Ti3Co3SnSi2 (P-62m)

Ti3Co3SnSi2 was modelled from Ti3Co3GeSi2 (P-62m; itself made from TiCoSi by substitution) by replacing Ge by Sn.

VASP relaxed the cell in r2SCAN, with PBE PAW potentials (Si, Ti_sv, Co, Sn_d), a 500 eV cutoff, Gaussian smearing of 0.1 eV. A copy was also relaxed with PBEsol (GPAW), the machine-learned potential MACE-MPA-0 and optB86b-vdW (VASP).

Computing times, on virtual CPUs of a shared Intel Xeon server
Method | k-points | One run
r2SCAN (VASP) | 6×6×8 | not given
r2SCAN (GPAW) | 6×6×8 | 8.6 min on 8 CPUs
PBEsol (GPAW) | 6×6×8 | 2.1 min on 2 CPUs
optB86b-vdW (VASP) | 6×6×8 | not given
SCAN (VASP) | 6×6×8 | not given
MACE-MPA-0 | n/a | under 1 s on 1 CPU
One run is the wall time to compute the 9-atom cell from scratch, at fixed geometry with those k-points, plus any analysis of its bands, orbitals and charges, which differs between methods.

The properties listed below are for a state with no moment on Co. The density of states is a broadened average over interpolated bands, and can be 20% or more from the value at the Fermi level itself.

Method | Formation energy (eV/atom) | Volume per atom (Å³) | Bulk modulus (GPa) | Density of states at E_F (states/eV per atom)
r2SCAN | −0.554 | 13.95 | n/a | 0.72
PBEsol | −0.667 | 13.74 | n/a | 0.75
MACE-MPA-0 | −0.626 | 14.19 | 161 | n/a
optB86b-vdW | −0.620 | 13.96 | n/a | 0.76

It has no band gap in r2SCAN, and the states at the Fermi level are mainly Co d and Ti d.

At 0 K, MACE-MPA-0 finds no imaginary vibration in a supercell of 72 atoms.

Hexagonal, P-62m (No. 189), with a = 6.083 Å, c = 3.918 Å
Si 2c (1/3, 2/3, 0)
Ti 3g (0, 0.4698, 1/2)
Co 3f (0, 0.7365, 0)
Sn 1b (0, 0, 1/2)